Crystal record: WMo3S4Te4 (Pm)

The starting structure is that of MoTe2 (P2_1/m), with 1/4 of the Mo replaced by W and 1/2 of the Te replaced by S in one ordered arrangement.

We optimised the atoms and lattice with plane-wave PBE+D3(BJ) in VASP, keeping the symmetry.

Computing times, on virtual CPUs of a shared server
Method | k-points | One run
PBE+D3(BJ) (VASP) | 6×10×3 | 2.9 min on 4 CPUs
r2SCAN (VASP) | 6×10×3 | 3.5 min on 8 CPUs
One run is the wall time to compute the 12-atom cell from scratch, at fixed geometry with those k-points, plus any analysis of its bands, orbitals and charges, which differs between methods.

The density of states is a broadened average over interpolated bands, and can be 20% or more from the value at the Fermi level itself. The formation energy's elemental references include the S8 molecule. A review of the runs doubts the density of states, as the average over energy may be far from the value at the Fermi level itself, and can even change the other way.

Method | Formation energy (eV/atom) | Density of states within 0.4 eV of E_F (states/eV per atom)
PBE+D3(BJ) | −0.473 | 0.35

The crystal is monoclinic, Pm (No. 6), with a = 6.029 Å, b = 3.307 Å, c = 12.497 Å, β = 95.7°. Its sites are S 1b (0.403, 1/2, 0.8968), 1a (0.890, 0, 0.8515), 1b (0.552, 1/2, 0.3533), 1a (0.054, 0, 0.3974); Mo 1a (0.191, 0, 0.9956), 1a (0.686, 0, 0.4813), 1b (0.306, 1/2, 0.4932); Te 1a (0.598, 0, 0.1193), 1b (0.106, 1/2, 0.1567), 1a (0.453, 0, 0.6551), 1b (0.954, 1/2, 0.6204); W 1b (0.808, 1/2, 0.9794).